Relaxed structures from a DFT study of interstitial W in GaAs (F-43m)

They can include metastable forms and reference structures, such as a clean host or a free molecule. Learned potentials proposed many of the starting structures, and made any amorphous part.

A periodic cell (As27Ga27W, charge +4), relaxed in r2SCAN:
55
Lattice="-8.502 0 8.502 0 8.502 8.502 -8.502 8.502 0" pbc="T T T"
Ga -0.113 0.161 0.101
Ga -2.752 2.793 0.064
Ga -5.687 5.684 0.174
Ga -2.708 0.163 2.694
Ga -0.077 2.782 2.728
Ga -2.842 5.638 2.85
Ga -8.474 5.668 2.845
Ga -5.676 8.457 2.844
Ga -5.643 2.831 2.855
As -4.243 4.237 4.25
As -7.066 7.054 4.253
As -9.885 9.922 4.287
Ga -2.847 2.831 5.648
Ga -11.142 5.687 5.628
Ga -8.473 8.459 5.644
Ga -5.659 0.095 5.656
Ga -8.462 2.832 5.671
Ga -5.654 5.645 5.657
Ga -0.154 5.684 5.683
Ga -2.838 8.457 5.676
Ga -5.656 11.104 5.655
As -7.064 4.24 7.069
As -9.885 7.097 7.111
As -4.246 7.054 7.068
As -12.721 9.903 7.095
As -7.101 9.863 7.108
As -9.929 12.706 7.102
Ga -5.667 2.834 8.464
Ga -8.466 5.639 8.473
Ga -2.839 5.669 8.475
Ga -11.315 8.501 8.506
Ga -5.638 8.457 8.475
Ga -8.493 11.316 8.497
As -9.911 4.288 9.905
As -12.709 7.096 9.935
As -7.104 7.1 9.891
As -15.528 9.92 9.928
As -9.909 9.918 9.908
As -4.286 9.929 9.884
As -12.716 12.708 9.888
As -7.099 12.703 9.94
As -9.905 15.544 9.909
Ga -5.629 5.69 11.159
Ga -8.505 8.505 11.313
Ga -11.321 11.316 11.322
As -9.925 7.097 12.713
As -12.708 9.861 12.712
As -7.093 9.905 12.724
As -9.88 12.703 12.719
As -12.678 15.521 12.714
As -15.524 12.685 12.797
W -14.156 14.155 14.161
As -9.933 9.93 15.53
As -12.787 12.707 15.527
As -15.609 15.515 15.637

A periodic cell (As27Ga27W, charge +4, net moment 2 μB), relaxed in r2SCAN with forces of up to 0.11 eV/Å left:
55
Lattice="-8.502 0 8.502 0 8.502 8.502 -8.502 8.502 0" pbc="T T T"
Ga -2.799 2.8 0.009
Ga -5.711 5.71 0.009
Ga -2.796 0.03 2.801
Ga -0.008 2.799 2.801
Ga -5.658 2.855 2.845
Ga -8.491 5.711 2.795
Ga -2.838 5.669 2.839
Ga -5.707 8.503 2.796
As -4.251 4.259 4.253
As -7.077 7.075 4.261
As -9.924 9.932 4.264
Ga -8.523 8.495 5.612
Ga -5.707 0.031 5.705
Ga -8.495 2.802 5.706
Ga -2.845 2.854 5.659
Ga -5.664 5.669 5.667
Ga -0.013 5.71 5.711
Ga -11.272 5.817 5.735
Ga -2.797 8.505 5.708
Ga -5.856 11.266 5.842
As -7.076 4.248 7.081
As -9.866 7.11 7.142
As -4.254 7.073 7.08
As -12.744 9.931 7.08
As -9.923 12.741 7.083
As -7.155 9.809 7.165
Ga -5.703 2.798 8.496
Ga -8.501 5.605 8.505
Ga -2.792 5.708 8.496
Ga -11.399 8.494 8.483
Ga -5.602 8.492 8.526
Ga -8.502 11.389 8.504
Ga -8.502 16.993 8.504
As -9.845 9.809 9.848
As -9.926 4.249 9.929
As -12.748 7.072 9.929
As -7.136 7.113 9.867
As -15.603 9.903 9.906
As -4.258 9.932 9.93
As -12.744 12.736 9.932
As -7.08 12.742 9.926
As -9.912 15.599 9.916
Ga -11.158 11.264 11.157
Ga -5.734 5.806 11.273
Ga -8.48 8.493 11.399
As -9.927 7.076 12.748
As -7.079 9.934 12.746
As -9.931 12.74 12.75
As -12.753 9.942 12.756
W -12.745 12.61 12.762
As -15.577 12.74 12.762
As -12.754 15.623 12.755
As -9.902 9.903 15.606
As -12.76 12.737 15.577
As -15.594 15.599 15.594

A periodic cell (As27Ga27W, charge +2, net moment 2 μB), relaxed in r2SCAN:
55
Lattice="-8.502 0 8.502 0 8.502 8.502 -8.502 8.502 0" pbc="T T T"
Ga -2.805 0.026 2.789
Ga -0.015 2.788 2.804
Ga -2.85 5.646 2.825
Ga -5.699 8.493 2.807
As -4.263 4.239 4.242
As -7.092 7.062 4.244
As -9.928 9.915 4.256
Ga -8.52 8.473 5.621
Ga -5.717 0.025 5.697
Ga -2.849 2.833 5.656
Ga -5.68 5.646 5.655
Ga -0.02 5.679 5.69
Ga -11.29 5.823 5.713
Ga -2.828 8.492 5.674
Ga -5.831 11.22 5.767
As -7.092 4.226 7.066
As -9.87 7.09 7.138
As -4.261 7.059 7.067
As -7.143 9.814 7.147
As -12.752 9.916 7.077
As -9.928 12.73 7.08
Ga -5.7 2.789 8.491
Ga -8.501 5.586 8.506
Ga -2.815 5.678 8.488
Ga -11.389 8.474 8.485
Ga -5.628 8.459 8.515
Ga -0.013 8.487 8.491
Ga -8.51 11.345 8.495
Ga -2.832 11.299 8.48
Ga -5.705 14.182 8.484
As -9.94 4.227 9.915
As -12.764 7.062 9.915
As -7.115 7.068 9.888
As -9.858 9.812 9.859
As -15.606 9.893 9.902
As -4.27 9.921 9.91
As -12.728 12.706 9.898
As -7.097 12.739 9.909
As -9.926 15.587 9.901
Ga -11.232 11.215 11.179
Ga -5.711 5.755 11.303
Ga -5.678 11.337 11.328
Ga -8.522 14.182 11.303
Ga -8.489 8.458 11.376
As -9.939 7.06 12.743
As -12.762 9.942 12.743
As -7.098 9.921 12.735
W -12.759 12.744 12.748
As -9.963 12.719 12.723
As -15.618 12.709 12.778
As -12.752 15.665 12.755
Ga -8.527 11.298 14.174
As -12.784 12.72 15.545
As -9.926 9.893 15.583
As -15.608 15.587 15.582

A periodic cell (As27Ga27W), relaxed in r2SCAN with forces of up to 0.11 eV/Å left:
55
Lattice="-8.502 0 8.502 0 8.502 8.502 -8.502 8.502 0" pbc="T T T"
Ga -2.834 5.669 2.836
Ga -11.323 8.504 2.828
Ga -5.682 8.504 2.823
Ga -8.488 11.329 2.846
As -7.087 7.076 4.241
As -4.252 4.247 4.253
As -9.917 9.92 4.257
Ga -8.506 8.486 5.644
Ga -11.293 5.73 5.719
Ga -5.67 5.67 5.669
Ga -14.18 8.502 5.684
Ga -11.334 11.336 5.673
Ga -5.733 11.271 5.734
Ga -8.491 14.173 5.697
As -7.078 4.236 7.079
As -9.894 7.085 7.113
As -4.238 7.075 7.085
As -12.75 9.918 7.088
As -7.104 9.871 7.113
As -9.913 12.749 7.092
Ga -8.507 0.021 8.501
Ga -8.498 5.622 8.507
Ga -11.362 8.486 8.502
Ga -5.637 8.486 8.509
Ga -14.163 11.327 8.514
Ga -8.502 11.341 8.505
Ga -2.841 11.331 8.493
Ga -11.309 14.175 8.511
Ga -5.697 14.179 8.497
As -9.924 4.237 9.93
As -12.765 7.075 9.922
As -7.101 7.087 9.904
As -15.588 9.923 9.92
As -9.892 9.87 9.902
As -4.249 9.92 9.924
As -12.729 12.764 9.894
As -7.091 12.751 9.917
As -9.911 15.607 9.911
Ga -5.706 5.731 11.297
Ga -11.274 11.271 11.268
Ga -5.672 11.336 11.334
Ga -8.514 14.177 11.311
Ga -8.495 8.486 11.369
As -12.758 9.886 12.748
As -9.901 12.771 12.728
As -9.917 7.074 12.767
As -7.083 9.92 12.758
As -15.607 12.768 12.776
W -12.756 12.781 12.753
As -12.75 15.632 12.758
Ga -11.328 8.506 14.176
Ga -8.518 11.333 14.161
As -9.924 9.925 15.584
As -12.78 12.77 15.617
As -15.599 15.607 15.6

A periodic cell (As27Ga27W, charge -2), relaxed in r2SCAN:
55
Lattice="-8.502 0 8.502 0 8.502 8.502 -8.502 8.502 0" pbc="T T T"
Ga -5.812 5.535 0.284
Ga -2.845 5.659 2.838
As -9.885 9.929 4.122
As -4.261 4.196 4.241
As -7.101 7.089 4.228
Ga -8.432 2.819 5.647
Ga -5.678 5.651 5.64
Ga -8.568 8.493 5.634
Ga -11.442 11.129 5.601
Ga -0.296 5.522 5.798
As -9.921 6.976 7.023
As -4.261 7.1 7.043
As -7.109 9.921 7.028
As -7.064 4.259 7.105
As -12.847 9.808 7.1
As -10.118 12.528 7.114
Ga -8.429 0.034 8.401
Ga -11.316 2.98 8.438
Ga -2.848 5.626 8.418
Ga -11.366 8.379 8.437
Ga -8.412 5.767 8.528
Ga -5.689 8.529 8.468
Ga -8.572 11.222 8.513
Ga -14.122 11.337 8.497
As -9.813 15.516 9.732
As -4.223 9.998 9.788
As -9.869 4.32 9.908
As -9.925 9.74 9.928
As -15.577 9.965 9.911
As -12.683 12.75 9.876
As -12.8 7.067 9.954
As -6.897 7.051 10.001
As -7.201 12.555 10.06
Ga -2.728 8.509 11.006
Ga -8.444 2.94 11.347
Ga -14.174 8.54 11.344
Ga -11.287 11.29 11.275
Ga -8.509 14.152 11.316
Ga -8.415 8.41 11.379
Ga -5.66 11.203 11.392
Ga -13.691 14.297 11.434
As -9.834 12.678 12.686
As -9.951 7.072 12.783
As -12.778 9.99 12.754
As -7.037 9.799 12.854
As -15.712 12.91 12.902
As -12.214 16.183 12.96
Ga -11.318 14.123 13.86
W -13.861 14.329 13.886
Ga -11.353 8.55 14.139
Ga -14.198 11.412 14.17
Ga -14.227 16.773 14.271
As -9.918 9.973 15.56
As -12.928 12.903 15.711
As -15.733 15.288 15.709

A periodic cell (As27Ga27W, charge -2, net moment 2 μB), relaxed in r2SCAN with forces of up to 0.10 eV/Å left:
55
Lattice="-8.502 0 8.502 0 8.502 8.502 -8.502 8.502 0" pbc="T T T"
Ga -2.844 5.64 2.822
As -9.836 9.969 4.147
As -4.262 4.194 4.234
As -7.102 7.072 4.227
As -12.077 7.816 4.563
Ga -8.457 2.844 5.647
Ga -5.675 5.644 5.643
Ga -8.601 8.436 5.639
Ga -11.416 11.154 5.602
Ga -5.79 11.257 5.749
Ga -8.712 14.007 5.761
As -9.938 6.941 7.035
As -7.066 4.256 7.107
As -4.261 7.085 7.06
As -7.183 9.79 7.106
As -12.821 9.875 7.128
As -10.084 12.565 7.106
Ga -8.414 0.036 8.396
Ga -11.34 2.963 8.401
Ga -2.835 5.633 8.44
Ga -11.383 8.365 8.428
Ga -8.441 5.737 8.528
Ga -5.686 8.48 8.52
Ga -8.596 11.208 8.523
Ga -14.12 11.36 8.528
Ga -5.807 14.016 8.689
As -9.816 15.548 9.746
As -4.212 9.985 9.795
As -9.877 4.278 9.904
As -12.814 7.025 9.925
As -9.973 9.748 9.932
As -15.565 9.961 9.915
As -12.699 12.776 9.906
As -6.946 7.011 10.008
As -7.197 12.581 10.014
Ga -2.688 8.567 11.057
Ga -14.172 8.509 11.333
Ga -5.661 11.237 11.346
Ga -11.325 11.288 11.295
Ga -8.506 14.154 11.296
Ga -8.454 8.407 11.353
Ga -16.902 11.445 11.364
Ga -13.789 14.281 11.466
As -9.841 12.685 12.667
As -9.94 7.039 12.776
As -7.097 9.87 12.78
As -12.791 9.952 12.768
As -15.591 12.829 12.925
Ga -11.311 14.115 13.867
W -13.768 14.567 13.894
Ga -11.348 8.516 14.142
Ga -5.712 8.494 14.195
As -9.915 9.958 15.547
As -12.991 12.78 15.63
As -15.707 15.327 15.658

A periodic cell (As27Ga27W, charge -4), relaxed in r2SCAN with forces of up to 0.10 eV/Å left:
55
Lattice="-8.502 0 8.502 0 8.502 8.502 -8.502 8.502 0" pbc="T T T"
Ga -2.707 0.144 2.671
As -4.233 4.273 4.245
As -7.125 7.082 4.204
As -9.85 10.002 4.22
Ga -6.196 11.441 5.57
Ga -5.695 5.685 5.655
Ga -11.508 5.897 5.738
Ga -8.555 8.472 5.655
Ga -11.275 11.405 5.685
Ga -8.266 14.452 6.34
As -12.697 9.907 7.004
As -7.117 4.235 7.065
As -9.938 7.11 7.129
As -4.273 7.123 7.072
As -7.238 9.901 7.125
As -9.902 12.792 7.191
As -14.729 7.21 7.638
Ga -5.723 2.719 8.441
Ga -5.182 13.328 8.439
Ga -11.64 3.248 8.548
Ga -8.519 5.646 8.539
Ga -2.908 5.647 8.524
Ga -5.691 8.567 8.466
Ga -11.39 8.491 8.568
Ga -8.579 11.316 8.656
As -15.676 9.759 9.78
As -12.764 6.944 9.889
As -7.11 7.171 9.876
As -4.28 10.001 9.891
As -12.794 12.668 9.862
As -9.904 15.555 9.864
As -9.892 4.227 9.986
As -9.997 9.883 10.042
As -7.088 12.752 9.963
Ga -5.585 5.742 11.177
Ga -14.159 8.448 11.224
Ga -16.784 11.344 11.328
Ga -8.541 14.092 11.336
Ga -11.216 5.753 11.416
Ga -8.534 8.464 11.442
Ga -5.737 11.312 11.398
Ga -11.439 11.335 11.456
As -15.845 13.34 12.507
As -12.632 15.724 12.522
As -12.999 9.946 12.766
As -10.007 12.834 12.784
As -7.106 9.887 12.852
As -9.828 7.071 12.991
Ga -11.371 8.631 14.148
Ga -14.092 16.879 14.076
Ga -8.638 11.313 14.198
W -14.256 13.94 14.451
As -12.349 12.194 14.72
As -10.01 9.971 15.716
Ga -8.543 8.218 16.657

A periodic cell (As27Ga27W, charge -4, net moment 2 μB), relaxed in r2SCAN with forces of up to 0.11 eV/Å left:
55
Lattice="-8.502 0 8.502 0 8.502 8.502 -8.502 8.502 0" pbc="T T T"
Ga -3.249 3.275 0.03
Ga -5.727 2.868 2.862
As -7.113 7.065 4.207
As -9.932 9.916 4.234
As -4.228 4.3 4.255
Ga -2.761 2.932 5.68
Ga -5.688 5.692 5.679
Ga -11.372 5.867 5.657
Ga -8.557 8.446 5.651
Ga -6.128 11.381 5.658
Ga -5.655 0.175 5.755
Ga -8.247 14.198 6.042
As -7.116 4.262 7.102
As -4.267 7.13 7.088
As -7.238 9.841 7.141
As -12.638 10.024 7.127
As -9.916 7.108 7.16
As -9.884 12.79 7.189
Ga -5.136 13.417 8.324
Ga -2.884 5.675 8.525
Ga -5.702 8.521 8.517
Ga -14.188 11.33 8.522
Ga -8.505 5.652 8.593
Ga -11.351 8.502 8.603
Ga -8.532 11.323 8.649
As -12.736 6.922 9.845
As -15.598 9.751 9.783
As -4.314 9.989 9.902
As -7.02 12.807 9.877
As -9.906 15.6 9.864
As -9.923 4.183 9.95
As -7.073 7.121 9.972
As -12.762 12.751 9.951
As -9.954 9.905 10.064
Ga -14.114 8.388 11.233
Ga -2.841 8.564 11.219
Ga -16.935 11.18 11.234
Ga -8.489 14.112 11.263
Ga -11.205 5.745 11.394
Ga -14.12 14.183 11.374
Ga -8.503 8.471 11.464
Ga -11.436 11.328 11.474
As -15.926 13.039 12.415
As -9.97 12.87 12.713
As -12.781 15.79 12.741
As -12.96 9.894 12.767
As -7.134 10.002 12.824
As -9.808 7.047 12.982
Ga -11.339 8.601 14.163
Ga -8.645 11.379 14.205
W -14.211 13.825 14.317
As -12.218 12.184 14.591
As -10.044 10.04 15.703
As -15.067 15.719 15.941
Ga -8.562 8.412 16.728

A periodic cell (As27Ga27W, charge +6), relaxed in r2SCAN with forces of up to 0.15 eV/Å left:
55
Lattice="-8.502 0 8.502 0 8.502 8.502 -8.502 8.502 0" pbc="T T T"
Ga -0.157 0.129 0.142
Ga -2.684 2.658 0.128
Ga -5.673 5.686 0.213
Ga -2.673 0.128 2.66
Ga -0.145 2.649 2.67
Ga -5.649 2.835 2.839
Ga -2.862 5.612 2.847
Ga -8.457 5.648 2.858
Ga -5.675 8.429 2.864
As -4.25 4.216 4.241
As -7.056 7.026 4.257
As -9.9 9.871 4.314
Ga -5.671 0.222 5.641
Ga -2.856 2.831 5.639
Ga -11.108 5.685 5.642
Ga -0.235 5.686 5.641
Ga -8.45 8.425 5.643
Ga -5.676 11.098 5.64
Ga -8.476 2.835 5.66
Ga -5.659 5.608 5.652
Ga -2.879 8.438 5.658
As -4.265 7.031 7.045
As -7.074 4.215 7.058
As -9.88 7.104 7.123
As -12.705 9.92 7.114
As -7.116 9.867 7.099
As -9.938 12.698 7.091
Ga -8.468 5.611 8.446
Ga -2.868 5.651 8.444
Ga -5.651 8.437 8.432
Ga -5.68 2.832 8.458
Ga -11.311 8.504 8.51
Ga -8.502 11.317 8.483
As -7.146 7.116 9.849
As -9.913 4.279 9.902
As -12.694 7.104 9.942
As -15.508 9.873 9.917
As -9.924 9.941 9.894
As -4.317 9.878 9.888
As -12.728 12.7 9.876
As -7.108 12.695 9.924
As -9.913 15.469 9.905
Ga -5.678 5.686 11.076
Ga -8.534 8.514 11.28
Ga -11.338 11.319 11.313
As -9.961 7.116 12.671
As -12.719 9.868 12.699
As -7.135 9.927 12.678
As -9.895 12.696 12.706
As -15.564 12.75 12.757
As -12.777 15.536 12.754
W -14.166 14.128 14.155
As -9.927 9.877 15.494
As -12.775 12.745 15.544
As -15.565 15.54 15.542

A periodic cell (As27Ga27W, charge -3, net moment 1 μB), relaxed in r2SCAN:
55
Lattice="-8.502 0 8.502 0 8.502 8.502 -8.502 8.502 0" pbc="T T T"
Ga -5.722 5.594 0.127
Ga -8.143 11.342 3.25
As -7.101 7.08 4.246
As -9.909 9.853 4.21
As -4.229 4.202 4.257
Ga -5.658 5.652 5.647
Ga -11.368 11.184 5.641
Ga -8.442 2.774 5.675
Ga -8.599 8.416 5.724
Ga -0.179 5.76 5.88
As -7.113 9.977 6.92
As -4.247 7.125 7.032
As -7.038 4.22 7.102
As -9.934 6.851 7.098
As -12.773 9.791 7.106
As -9.966 12.623 7.093
Ga -2.8 5.656 8.395
Ga -5.713 8.588 8.381
Ga -11.254 3.08 8.494
Ga -11.308 8.35 8.478
Ga -8.482 11.227 8.49
Ga -14.127 11.27 8.496
Ga -8.53 0.106 8.57
Ga -8.402 5.652 8.625
As -4.235 10.017 9.774
As -12.592 12.681 9.805
As -6.841 7.064 9.932
As -9.843 9.748 9.904
As -9.916 15.557 9.87
As -12.718 6.977 9.958
As -15.557 9.945 9.967
As -7.165 12.684 9.996
As -9.712 4.135 10.083
Ga -2.849 8.57 11.137
Ga -14.121 8.46 11.303
Ga -11.261 11.214 11.277
Ga -5.649 11.276 11.337
Ga -11.222 5.6 11.372
Ga -8.38 8.361 11.36
Ga -8.542 14.144 11.374
Ga -13.604 14.22 11.356
As -7.485 5.309 12.403
As -12.836 10 12.687
As -9.88 12.642 12.744
As -9.996 7.185 12.823
As -7.024 9.829 12.795
As -12.349 15.891 12.966
Ga -14.705 11.505 13.488
W -13.992 14.004 13.81
Ga -11.435 8.642 14.12
Ga -11.435 13.839 14.176
Ga -14.211 16.83 14.212
As -9.957 9.979 15.601
As -13.144 12.5 15.691
As -15.663 15.593 15.779

A periodic cell (As27Ga27W, charge -3, net moment 3 μB), relaxed in r2SCAN with forces of up to 0.12 eV/Å left:
55
Lattice="-8.502 0 8.502 0 8.502 8.502 -8.502 8.502 0" pbc="T T T"
Ga -2.731 5.605 2.887
Ga -8.143 11.323 3.236
As -7.11 7.079 4.239
As -9.935 9.844 4.173
As -4.231 4.186 4.264
Ga -5.662 5.652 5.642
Ga -11.361 11.166 5.641
Ga -8.445 2.783 5.674
Ga -8.606 8.441 5.697
Ga -8.632 14.174 5.822
As -7.149 9.976 6.94
As -4.255 7.125 7.026
As -7.036 4.225 7.107
As -12.757 9.794 7.137
As -9.96 12.606 7.097
As -9.888 6.916 7.164
Ga -5.692 8.621 8.34
Ga -2.81 5.644 8.39
Ga -8.507 0.09 8.5
Ga -11.224 3.071 8.521
Ga -11.293 8.387 8.543
Ga -8.515 11.195 8.526
Ga -14.121 11.291 8.52
Ga -8.38 5.641 8.636
Ga -5.677 14.02 8.583
As -4.229 10.012 9.78
As -9.887 15.552 9.82
As -12.717 6.952 9.946
As -6.851 7.141 9.865
As -15.567 9.924 9.934
As -12.619 12.728 9.862
As -9.841 9.76 9.996
As -7.156 12.646 9.992
As -9.704 4.157 10.1
Ga -2.856 8.514 11.096
Ga -14.131 8.454 11.282
Ga -11.287 11.236 11.316
Ga -13.656 14.417 11.287
Ga -8.374 8.285 11.43
Ga -5.652 11.251 11.351
Ga -8.545 14.141 11.36
As -7.508 5.388 12.251
As -12.881 10.022 12.683
As -7.016 9.801 12.816
As -9.92 12.683 12.79
As -10.029 7.167 12.872
As -12.241 15.862 13.011
Ga -14.817 11.515 13.504
W -14.049 14.06 13.777
Ga -11.472 8.652 14.111
Ga -14.166 16.807 14.222
Ga -11.388 13.916 14.356
As -9.957 9.973 15.587
As -13.09 12.41 15.583
As -15.627 15.5 15.75

A periodic cell (As27Ga27W, charge -1, net moment 1 μB), relaxed in r2SCAN with forces of up to 0.11 eV/Å left:
55
Lattice="-8.502 0 8.502 0 8.502 8.502 -8.502 8.502 0" pbc="T T T"
Ga -2.866 5.653 2.829
Ga -5.677 8.522 2.847
As -9.88 9.934 4.147
As -4.269 4.197 4.237
As -7.101 7.083 4.237
Ga -8.418 2.803 5.65
Ga -5.673 5.651 5.642
Ga -8.562 8.48 5.643
Ga -11.439 11.151 5.605
Ga -5.719 11.384 5.663
Ga -0.34 5.554 5.784
As -9.905 6.973 7.046
As -7.11 9.897 7.045
As -7.053 4.248 7.098
As -4.267 7.099 7.052
As -12.824 9.81 7.112
As -10.12 12.555 7.123
Ga -8.464 0.051 8.44
Ga -11.277 2.953 8.441
Ga -2.86 5.641 8.436
Ga -8.396 5.744 8.534
Ga -11.341 8.39 8.451
Ga -5.686 8.511 8.486
Ga -8.564 11.237 8.499
Ga -14.132 11.327 8.502
Ga -5.831 14.103 8.719
As -4.222 10.005 9.781
As -9.833 15.526 9.763
As -9.869 4.321 9.913
As -12.805 7.071 9.936
As -9.915 9.764 9.928
As -15.572 9.957 9.921
As -12.675 12.727 9.877
As -6.892 7.024 10.02
As -7.184 12.601 10.01
Ga -2.712 8.56 11.012
Ga -8.447 2.92 11.341
Ga -11.286 11.285 11.291
Ga -8.501 14.156 11.315
Ga -8.422 8.409 11.356
Ga -5.66 11.234 11.357
Ga -13.705 14.221 11.452
As -12.788 9.979 12.75
As -9.822 12.672 12.689
As -9.975 7.088 12.756
As -7.028 9.799 12.812
As -15.749 12.892 12.932
As -12.202 16.165 12.939
Ga -11.277 14.136 13.875
W -13.842 14.282 13.913
Ga -11.372 8.544 14.141
Ga -14.194 16.822 14.25
As -9.916 9.959 15.545
As -12.937 12.839 15.734
As -15.775 15.369 15.66

A periodic cell (As27Ga27W, charge -1, net moment 3 μB), relaxed in r2SCAN with forces of up to 0.11 eV/Å left:
55
Lattice="-8.502 0 8.502 0 8.502 8.502 -8.502 8.502 0" pbc="T T T"
Ga -2.839 5.643 2.819
Ga -5.678 8.472 2.82
As -4.252 4.205 4.232
As -7.111 7.055 4.229
As -9.881 9.924 4.158
As -12.081 7.731 4.562
Ga -8.459 2.856 5.646
Ga -5.668 5.646 5.64
Ga -8.605 8.418 5.635
Ga -11.391 11.199 5.616
Ga -5.806 11.166 5.717
Ga -8.65 14.048 5.715
As -7.051 4.25 7.104
As -9.911 6.98 7.118
As -4.25 7.071 7.058
As -7.202 9.769 7.108
As -12.812 9.889 7.118
As -10.027 12.613 7.085
Ga -8.435 0.065 8.429
Ga -11.299 2.91 8.428
Ga -2.831 5.628 8.45
Ga -8.42 5.695 8.546
Ga -11.373 8.425 8.462
Ga -5.675 8.476 8.494
Ga -8.583 11.23 8.509
Ga -14.111 11.378 8.542
Ga -5.777 14.061 8.613
As -4.229 9.979 9.795
As -9.822 15.55 9.756
As -9.877 4.263 9.912
As -12.793 7.027 9.903
As -9.976 9.82 9.947
As -15.549 9.95 9.916
As -6.975 7.052 9.989
As -7.176 12.63 9.957
As -12.725 12.822 9.95
Ga -2.732 8.549 11.044
Ga -8.468 8.456 11.334
Ga -11.356 11.325 11.324
Ga -5.657 11.283 11.317
Ga -16.951 11.371 11.342
Ga -8.524 14.147 11.306
Ga -13.889 14.359 11.474
As -9.923 7.053 12.748
As -12.786 9.906 12.748
As -9.899 12.726 12.72
As -7.082 9.901 12.751
As -15.607 12.735 12.884
W -13.836 14.421 13.959
Ga -11.341 8.494 14.139
Ga -5.652 8.497 14.113
Ga -11.296 14.147 14.071
As -9.905 9.943 15.531
As -12.978 12.644 15.628
As -15.675 15.429 15.622

A periodic cell (As27Ga27W, charge +1, net moment 1 μB), relaxed in r2SCAN with forces of up to 0.11 eV/Å left:
55
Lattice="-8.502 0 8.502 0 8.502 8.502 -8.502 8.502 0" pbc="T T T"
Ga -2.816 0.015 2.802
Ga -2.851 5.655 2.829
Ga -8.507 11.315 2.827
As -4.262 4.234 4.243
As -7.087 7.063 4.226
As -9.924 9.911 4.253
Ga -8.534 8.444 5.618
Ga -2.845 2.825 5.659
Ga -11.315 5.732 5.687
Ga -5.675 5.656 5.654
Ga -8.515 14.168 5.704
Ga -5.832 11.26 5.808
As -7.083 4.23 7.066
As -9.912 7.044 7.097
As -4.244 7.062 7.068
As -7.147 9.785 7.132
As -12.755 9.912 7.081
As -9.92 12.721 7.086
Ga -8.51 5.593 8.496
Ga -11.391 8.446 8.473
Ga -5.631 8.447 8.517
Ga -14.18 11.316 8.5
Ga -8.514 11.304 8.494
Ga -2.848 11.321 8.486
Ga -11.3 14.169 8.493
Ga -5.731 14.174 8.491
As -9.94 4.23 9.923
As -7.107 7.045 9.896
As -12.782 7.062 9.919
As -9.876 9.785 9.86
As -15.6 9.921 9.908
As -4.266 9.913 9.91
As -12.7 12.716 9.894
As -7.107 12.724 9.9
As -9.918 15.605 9.895
Ga -11.194 11.262 11.179
Ga -5.707 5.721 11.302
Ga -14.188 8.523 11.322
Ga -5.681 11.329 11.325
Ga -8.514 14.175 11.278
Ga -8.488 8.446 11.372
As -7.097 9.912 12.738
As -12.765 9.991 12.744
As -9.911 12.722 12.678
W -12.76 12.768 12.749
As -12.765 15.66 12.744
As -9.938 7.062 12.759
As -15.615 12.718 12.805
Ga -11.343 8.523 14.163
Ga -5.704 8.517 14.189
Ga -8.519 11.319 14.158
As -9.931 9.926 15.576
As -12.835 12.719 15.594
As -15.614 15.604 15.588
Ga -8.517 8.523 16.991

A periodic cell (As27Ga27W, charge +3, net moment 3 μB), relaxed in r2SCAN with forces of up to 0.11 eV/Å left:
55
Lattice="-8.502 0 8.502 0 8.502 8.502 -8.502 8.502 0" pbc="T T T"
Ga -0.017 2.782 2.793
Ga -2.852 5.643 2.832
Ga -5.714 8.474 2.79
As -4.263 4.237 4.242
As -7.089 7.059 4.248
As -9.935 9.912 4.251
Ga -2.854 2.828 5.649
Ga -8.514 8.487 5.606
Ga -5.674 5.644 5.651
Ga -0.022 5.687 5.696
Ga -2.81 8.472 5.694
Ga -11.24 5.79 5.769
Ga -5.804 11.214 5.778
As -7.087 4.236 7.068
As -9.859 7.128 7.148
As -4.267 7.058 7.069
As -7.152 9.837 7.137
As -12.754 9.912 7.069
As -9.936 12.729 7.069
Ga -5.711 2.781 8.484
Ga -8.512 5.583 8.493
Ga -2.808 5.686 8.482
Ga -11.402 8.487 8.492
Ga -5.621 8.486 8.493
Ga -0.012 8.483 8.493
Ga -2.811 11.284 8.501
Ga -8.515 11.367 8.491
Ga -5.717 14.191 8.503
As -7.164 7.129 9.841
As -9.936 4.236 9.921
As -12.758 7.059 9.918
As -9.871 9.837 9.853
As -15.607 9.888 9.9
As -4.269 9.912 9.919
As -12.757 12.731 9.919
As -7.091 12.73 9.916
As -9.922 15.582 9.899
Ga -5.786 5.782 11.218
Ga -11.228 11.213 11.204
Ga -2.808 8.502 11.292
Ga -5.673 11.331 11.335
Ga -8.505 14.191 11.289
Ga -8.513 8.486 11.383
As -9.936 7.058 12.739
As -12.763 9.908 12.746
As -7.089 9.912 12.737
W -12.759 12.722 12.75
As -9.94 12.735 12.741
As -12.763 15.575 12.746
As -15.587 12.733 12.751
Ga -5.715 8.502 14.197
Ga -8.508 11.285 14.194
As -9.92 9.888 15.589
As -12.768 12.733 15.571
As -15.608 15.582 15.588

A periodic cell (As27Ga27W, charge +5, net moment 1 μB), relaxed in r2SCAN:
55
Lattice="-8.502 0 8.502 0 8.502 8.502 -8.502 8.502 0" pbc="T T T"
Ga -0.135 0.154 0.13
Ga -2.721 2.743 0.095
Ga -5.674 5.69 0.198
Ga -2.685 0.151 2.679
Ga -0.106 2.731 2.705
Ga -5.639 2.838 2.853
Ga -2.848 5.633 2.854
Ga -8.461 5.662 2.857
Ga -5.671 8.45 2.858
As -4.243 4.234 4.251
As -7.058 7.048 4.258
As -9.888 9.901 4.304
Ga -2.846 2.837 5.647
Ga -11.121 5.691 5.641
Ga -8.457 8.449 5.648
Ga -5.66 0.165 5.657
Ga -8.463 2.839 5.673
Ga -5.652 5.636 5.658
Ga -0.185 5.685 5.666
Ga -2.852 8.451 5.673
Ga -5.657 11.113 5.653
As -7.063 4.237 7.068
As -4.25 7.049 7.063
As -9.878 7.107 7.122
As -12.708 9.919 7.111
As -7.101 9.871 7.108
As -9.927 12.706 7.103
Ga -5.671 2.839 8.466
Ga -8.461 5.634 8.465
Ga -2.85 5.664 8.464
Ga -11.308 8.509 8.513
Ga -5.64 8.451 8.461
Ga -8.491 11.319 8.495
As -9.908 4.294 9.907
As -12.697 7.106 9.943
As -7.119 7.112 9.879
As -15.516 9.903 9.928
As -9.909 9.931 9.906
As -4.296 9.909 9.89
As -12.715 12.706 9.887
As -7.098 12.703 9.937
As -9.905 15.511 9.912
Ga -5.645 5.692 11.121
Ga -8.512 8.514 11.305
Ga -11.321 11.319 11.323
As -9.934 7.109 12.699
As -12.707 9.869 12.712
As -7.107 9.922 12.708
As -9.882 12.703 12.719
As -12.722 15.531 12.742
As -15.544 12.709 12.771
W -14.157 14.144 14.161
As -9.926 9.91 15.519
As -12.764 12.721 15.552
As -15.58 15.53 15.596
